Relaxed structures: Sc3Ti3Ru2Al4

Shear strain was applied to Sc3Ti3Ru2Al4 between [100] and [001]. The strain is the decrease of the right angle between them, in hundredths of a radian. Indices refer to the conventional cell of the ordered crystal (I4/mmm). On the tetragonal axes of the simpler crystal in which Sc and Ti aren't told apart, [001] is of the type <001> and [100] is of the type <110>. Only the atoms relaxed in the strained cells.

Sc3Ti3Ru2Al4 (I4/mmm), relaxed in rMS-RPBEl (VASP):
{"group": "I4/mmm", "cell": {"a": 4.549, "c": 19.693}, "sites": [["Al", "8g", 0, 0.5, 0.0874], ["Ru", "4d", 0, 0.5, 0.25], ["Sc", "2a", 0, 0, 0], ["Sc", "4e", 0, 0, 0.3279], ["Ti", "2b", 0, 0, 0.5], ["Ti", "4e", 0, 0, 0.1764]]}

Sc3Ti3Ru2Al4 (I4/mmm), relaxed in HISS (our DFT code):
{"group": "I4/mmm", "cell": {"a": 4.526, "c": 19.262}, "sites": [["Al", "8g", 0, 0.5, 0.0868], ["Ru", "4d", 0, 0.5, 0.25], ["Sc", "2a", 0, 0, 0], ["Sc", "4e", 0, 0, 0.3296], ["Ti", "2b", 0, 0, 0.5], ["Ti", "4e", 0, 0, 0.1759]]}

Sc3Ti3Ru2Al4 (I4/mmm), relaxed in vdW-DF (SIESTA):
{"group": "I4/mmm", "cell": {"a": 4.601, "c": 19.881}, "sites": [["Al", "8g", 0, 0.5, 0.0875], ["Ru", "4d", 0, 0.5, 0.25], ["Sc", "2a", 0, 0, 0], ["Sc", "4e", 0, 0, 0.3279], ["Ti", "2b", 0, 0, 0.5], ["Ti", "4e", 0, 0, 0.1765]]}

Sc3Ti3Ru2Al4 (I4/mmm), +2.25% shear strain between [100] and [001], relaxed in r2SCAN (our DFT code):
{"group": "C2/m", "cell": {"a": 19.908, "b": 4.536, "c": 4.537, "beta": 101.88}, "sites": [["Al", "4i", 0.0872, 0, 0.5844], ["Al", "4i", 0.0873, 0.5, 0.0871], ["Ru", "4i", 0.2499, 0.5, 0.2472], ["Sc", "2a", 0, 0, 0], ["Sc", "4i", 0.1717, 0.5, 0.6671], ["Ti", "2d", 0, 0.5, 0.5], ["Ti", "4i", 0.1762, 0, 0.1692]]}

Sc3Ti3Ru2Al4 (I4/mmm), +2.25% shear strain between [100] and [001], relaxed in PBEsol (our DFT code):
{"group": "C2/m", "cell": {"a": 19.85, "b": 4.497, "c": 4.498, "beta": 101.8}, "sites": [["Al", "4i", 0.0874, 0, 0.5847], ["Al", "4i", 0.0874, 0.5, 0.0871], ["Ru", "4i", 0.25, 0.5, 0.2474], ["Sc", "2a", 0, 0, 0], ["Sc", "4i", 0.1721, 0.5, 0.6676], ["Ti", "2d", 0, 0.5, 0.5], ["Ti", "4i", 0.1766, 0, 0.17]]}

Sc3Ti3Ru2Al4 (I4/mmm), +2.25% shear strain between [100] and [001], relaxed in r2SCAN+D3(BJ)-ATM (our DFT code):
{"group": "C2/m", "cell": {"a": 19.799, "b": 4.523, "c": 4.523, "beta": 101.91}, "sites": [["Al", "4i", 0.0871, 0, 0.5844], ["Al", "4i", 0.0871, 0.5, 0.0868], ["Ru", "4i", 0.2499, 0.5, 0.2472], ["Sc", "2a", 0, 0, 0], ["Sc", "4i", 0.1714, 0.5, 0.6669], ["Ti", "2d", 0, 0.5, 0.5], ["Ti", "4i", 0.1758, 0, 0.1691]]}

Sc3Ti3Ru2Al4 (I4/mmm), +2.25% shear strain between [100] and [001], relaxed in HISS (our DFT code):
{"group": "C2/m", "cell": {"a": 19.696, "b": 4.525, "c": 4.525, "beta": 101.99}, "sites": [["Al", "4i", 0.0868, 0, 0.5847], ["Al", "4i", 0.0868, 0.5, 0.0874], ["Ru", "4i", 0.2499, 0.5, 0.2472], ["Sc", "2a", 0, 0, 0], ["Sc", "4i", 0.1705, 0.5, 0.6669], ["Ti", "2d", 0, 0.5, 0.5], ["Ti", "4i", 0.1759, 0, 0.1699]]}

Sc3Ti3Ru2Al4 (I4/mmm), +4.5% shear strain between [100] and [001], relaxed in r2SCAN (our DFT code):
{"group": "C2/m", "cell": {"a": 19.811, "b": 4.536, "c": 4.538, "beta": 100.65}, "sites": [["Al", "4i", 0.0872, 0, 0.5818], ["Al", "4i", 0.0873, 0.5, 0.0871], ["Ru", "4i", 0.2497, 0.5, 0.2444], ["Sc", "2a", 0, 0, 0], ["Sc", "4i", 0.1717, 0.5, 0.6631], ["Ti", "2d", 0, 0.5, 0.5], ["Ti", "4i", 0.176, 0, 0.163]]}

Sc3Ti3Ru2Al4 (I4/mmm), +4.5% shear strain between [100] and [001], relaxed in PBEsol (our DFT code):
{"group": "C2/m", "cell": {"a": 19.755, "b": 4.497, "c": 4.499, "beta": 100.57}, "sites": [["Al", "4i", 0.0874, 0, 0.5822], ["Al", "4i", 0.0874, 0.5, 0.087], ["Ru", "4i", 0.2498, 0.5, 0.245], ["Sc", "2a", 0, 0, 0], ["Sc", "4i", 0.1722, 0.5, 0.6636], ["Ti", "2d", 0, 0.5, 0.5], ["Ti", "4i", 0.1765, 0, 0.1641]]}

Sc3Ti3Ru2Al4 (I4/mmm), +4.5% shear strain between [100] and [001], relaxed in r2SCAN+D3(BJ)-ATM (our DFT code):
{"group": "C2/m", "cell": {"a": 19.703, "b": 4.523, "c": 4.524, "beta": 100.68}, "sites": [["Al", "4i", 0.0871, 0, 0.5819], ["Al", "4i", 0.0872, 0.5, 0.0868], ["Ru", "4i", 0.2498, 0.5, 0.2445], ["Sc", "2a", 0, 0, 0], ["Sc", "4i", 0.1715, 0.5, 0.6629], ["Ti", "2d", 0, 0.5, 0.5], ["Ti", "4i", 0.1758, 0, 0.1631]]}

Sc3Ti3Ru2Al4 (I4/mmm), +4.5% shear strain between [100] and [001], relaxed in HISS (our DFT code):
{"group": "C2/m", "cell": {"a": 19.6, "b": 4.525, "c": 4.526, "beta": 100.76}, "sites": [["Al", "4i", 0.0868, 0, 0.5827], ["Al", "4i", 0.0869, 0.5, 0.0882], ["Ru", "4i", 0.2497, 0.5, 0.2445], ["Sc", "2a", 0, 0, 0], ["Sc", "4i", 0.1706, 0.5, 0.6638], ["Ti", "2d", 0, 0.5, 0.5], ["Ti", "4i", 0.1758, 0, 0.1643]]}

Sc3Ti3Ru2Al4 (I4/mmm), +6.75% shear strain between [100] and [001], relaxed in r2SCAN (our DFT code):
{"group": "C2/m", "cell": {"a": 19.717, "b": 4.536, "c": 4.539, "beta": 99.41}, "sites": [["Al", "4i", 0.0871, 0, 0.5794], ["Al", "4i", 0.0873, 0.5, 0.0874], ["Ru", "4i", 0.2495, 0.5, 0.242], ["Sc", "2a", 0, 0, 0], ["Sc", "4i", 0.1719, 0.5, 0.6599], ["Ti", "2d", 0, 0.5, 0.5], ["Ti", "4i", 0.1759, 0, 0.1579]]}

Sc3Ti3Ru2Al4 (I4/mmm), +6.75% shear strain between [100] and [001], relaxed in PBEsol (our DFT code):
{"group": "C2/m", "cell": {"a": 19.661, "b": 4.497, "c": 4.5, "beta": 99.33}, "sites": [["Al", "4i", 0.0873, 0, 0.58], ["Al", "4i", 0.0875, 0.5, 0.0873], ["Ru", "4i", 0.2496, 0.5, 0.2428], ["Sc", "2a", 0, 0, 0], ["Sc", "4i", 0.1722, 0.5, 0.6606], ["Ti", "2d", 0, 0.5, 0.5], ["Ti", "4i", 0.1763, 0, 0.1592]]}

Sc3Ti3Ru2Al4 (I4/mmm), +6.75% shear strain between [100] and [001], relaxed in r2SCAN+D3(BJ)-ATM (our DFT code):
{"group": "C2/m", "cell": {"a": 19.609, "b": 4.523, "c": 4.525, "beta": 99.45}, "sites": [["Al", "4i", 0.087, 0, 0.5796], ["Al", "4i", 0.0872, 0.5, 0.087], ["Ru", "4i", 0.2495, 0.5, 0.2422], ["Sc", "2a", 0, 0, 0], ["Sc", "4i", 0.1716, 0.5, 0.6596], ["Ti", "2d", 0, 0.5, 0.5], ["Ti", "4i", 0.1756, 0, 0.1582]]}

Sc3Ti3Ru2Al4 (I4/mmm), +6.75% shear strain between [100] and [001], relaxed in rMS-RPBEl (VASP):
{"group": "C2/m", "cell": {"a": 19.926, "b": 4.549, "c": 4.552, "beta": 99.31}, "sites": [["Al", "4i", 0.0872, 0, 0.5805], ["Al", "4i", 0.0874, 0.5, 0.09], ["Ru", "4i", 0.2495, 0.5, 0.2428], ["Sc", "2a", 0, 0, 0], ["Sc", "4i", 0.172, 0.5, 0.6641], ["Ti", "2d", 0, 0.5, 0.5], ["Ti", "4i", 0.1761, 0, 0.1612]]}

Sc3Ti3Ru2Al4 (I4/mmm), +6.75% shear strain between [100] and [001], relaxed in HISS (our DFT code):
{"group": "C2/m", "cell": {"a": 19.506, "b": 4.525, "c": 4.527, "beta": 99.52}, "sites": [["Al", "4i", 0.0868, 0, 0.5809], ["Al", "4i", 0.087, 0.5, 0.0891], ["Ru", "4i", 0.2493, 0.5, 0.2418], ["Sc", "2a", 0, 0, 0], ["Sc", "4i", 0.1708, 0.5, 0.6613], ["Ti", "2d", 0, 0.5, 0.5], ["Ti", "4i", 0.1757, 0, 0.1599]]}

Sc3Ti3Ru2Al4 (I4/mmm), +6.75% shear strain between [100] and [001], relaxed in HSE06 (our DFT code):
{"group": "C2/m", "cell": {"a": 19.655, "b": 4.526, "c": 4.529, "beta": 99.42}, "sites": [["Al", "4i", 0.0868, 0, 0.5802], ["Al", "4i", 0.0871, 0.5, 0.0886], ["Ru", "4i", 0.2492, 0.5, 0.241], ["Sc", "2a", 0, 0, 0], ["Sc", "4i", 0.1714, 0.5, 0.6606], ["Ti", "2d", 0, 0.5, 0.5], ["Ti", "4i", 0.176, 0, 0.1582]]}

Sc3Ti3Ru2Al4 (I4/mmm), +6.75% shear strain between [100] and [001], relaxed in vdW-DF (SIESTA):
{"group": "C2/m", "cell": {"a": 20.113, "b": 4.601, "c": 4.604, "beta": 99.34}, "sites": [["Al", "4i", 0.0874, 0, 0.5808], ["Al", "4i", 0.0876, 0.5, 0.0891], ["Ru", "4i", 0.2495, 0.5, 0.2421], ["Sc", "2a", 0, 0, 0], ["Sc", "4i", 0.1723, 0.5, 0.6623], ["Ti", "2d", 0, 0.5, 0.5], ["Ti", "4i", 0.1762, 0, 0.1597]]}
